Relaxed structures: Ti3Sn

In Ti3Sn, every Ti atom was replaced by V, Ni, Nb or Ta. Each began in the structure of Ti3Sn, and the atoms and the lattice relaxed within its symmetry.

V3Sn (P63/mmc), held on the lattice of Ti3Sn, relaxed in PBEsol (GPAW):
{"group": "P6_3/mmc", "cell": {"a": 5.833, "c": 4.697}, "sites": [["Sn", "2c", "1/3", "2/3", 0.25], ["V", "6h", 0.143, 0.286, 0.75]]}
